Relaxed structures: BiSeBr

In BiSeBr, every Bi atom was replaced by As, In or Sb. Each began in the structure of BiSeBr, and the atoms and the lattice relaxed within its symmetry.

BiSeBr (P3m1), relaxed in r2SCAN+D3(BJ) (VASP):
{"group": "P3m1", "cell": {"a": 4.13, "c": 6.432}, "sites": [["Bi", "1a", 0, 0, 0.0027], ["Br", "1c", "2/3", "1/3", 0.7028], ["Se", "1b", "1/3", "2/3", 0.2421]]}

BiSeBr (P3m1), relaxed in rev-vdW-DF2 (VASP):
{"group": "P3m1", "cell": {"a": 4.146, "c": 6.371}, "sites": [["Bi", "1a", 0, 0, 0.0025], ["Br", "1c", "2/3", "1/3", 0.697], ["Se", "1b", "1/3", "2/3", 0.2481]]}

BiSeBr (P3m1), relaxed in vdW-DF3-opt2 (Quantum ESPRESSO):
{"group": "P3m1", "cell": {"a": 4.141, "c": 6.354}, "sites": [["Bi", "1a", 0, 0, 0.0031], ["Br", "1c", "2/3", "1/3", 0.6973], ["Se", "1b", "1/3", "2/3", 0.2472]]}

BiSeBr (P3m1), relaxed in r2SCAN+rVV10 (VASP):
{"group": "P3m1", "cell": {"a": 4.127, "c": 6.431}, "sites": [["Bi", "1a", 0, 0, 0.0022], ["Br", "1c", "2/3", "1/3", 0.7027], ["Se", "1b", "1/3", "2/3", 0.2427]]}

AsSeBr (P3m1), relaxed in r2SCAN+D3(BJ) (VASP):
{"group": "P3m1", "cell": {"a": 3.761, "c": 6.29}, "sites": [["As", "1a", 0, 0, 0.0035], ["Br", "1c", "2/3", "1/3", 0.7143], ["Se", "1b", "1/3", "2/3", 0.2298]]}

AsSeBr (P3m1), relaxed in vdW-DF3-opt2 (Quantum ESPRESSO):
{"group": "P3m1", "cell": {"a": 3.776, "c": 6.229}, "sites": [["As", "1a", 0, 0, 0.0041], ["Br", "1c", "2/3", "1/3", 0.71], ["Se", "1b", "1/3", "2/3", 0.2335]]}

AsSeBr (P3m1), relaxed in r2SCAN+rVV10 (VASP):
{"group": "P3m1", "cell": {"a": 3.765, "c": 6.291}, "sites": [["As", "1a", 0, 0, 0.0036], ["Br", "1c", "2/3", "1/3", 0.7138], ["Se", "1b", "1/3", "2/3", 0.2303]]}

AsSeBr (P3m1), relaxed in HSE06+D3 (VASP):
{"group": "P3m1", "cell": {"a": 3.753, "c": 6.411}, "sites": [["As", "1a", 0, 0, 0.0024], ["Br", "1c", "2/3", "1/3", 0.7229], ["Se", "1b", "1/3", "2/3", 0.2223]]}

InSeBr (P3m1), relaxed in r2SCAN+D3(BJ) (VASP):
{"group": "P3m1", "cell": {"a": 3.947, "c": 6.3}, "sites": [["Br", "1c", "2/3", "1/3", 0.7208], ["In", "1a", 0, 0, 0.0086], ["Se", "1b", "1/3", "2/3", 0.2182]]}

InSeBr (P3m1), relaxed in rev-vdW-DF2 (VASP):
{"group": "P3m1", "cell": {"a": 3.978, "c": 6.236}, "sites": [["Br", "1c", "2/3", "1/3", 0.7148], ["In", "1a", 0, 0, 0.0088], ["Se", "1b", "1/3", "2/3", 0.2239]]}

InSeBr (P3m1), relaxed in vdW-DF3-opt2 (Quantum ESPRESSO):
{"group": "P3m1", "cell": {"a": 3.963, "c": 6.222}, "sites": [["Br", "1c", "2/3", "1/3", 0.7154], ["In", "1a", 0, 0, 0.0092], ["Se", "1b", "1/3", "2/3", 0.223]]}

SbSeBr (P3m1), relaxed in r2SCAN+D3(BJ) (VASP):
{"group": "P3m1", "cell": {"a": 4.016, "c": 6.404}, "sites": [["Br", "1c", "2/3", "1/3", 0.704], ["Sb", "1a", 0, 0, 0.0028], ["Se", "1b", "1/3", "2/3", 0.2408]]}

SbSeBr (P3m1), relaxed in vdW-DF3-opt2 (Quantum ESPRESSO):
{"group": "P3m1", "cell": {"a": 4.035, "c": 6.327}, "sites": [["Br", "1c", "2/3", "1/3", 0.6983], ["Sb", "1a", 0, 0, 0.0038], ["Se", "1b", "1/3", "2/3", 0.2456]]}

SbSeBr (P3m1), relaxed in HSE06+D3 (VASP):
{"group": "P3m1", "cell": {"a": 4.016, "c": 6.52}, "sites": [["Br", "1c", "2/3", "1/3", 0.7129], ["Sb", "1a", 0, 0, 0.0018], ["Se", "1b", "1/3", "2/3", 0.2329]]}
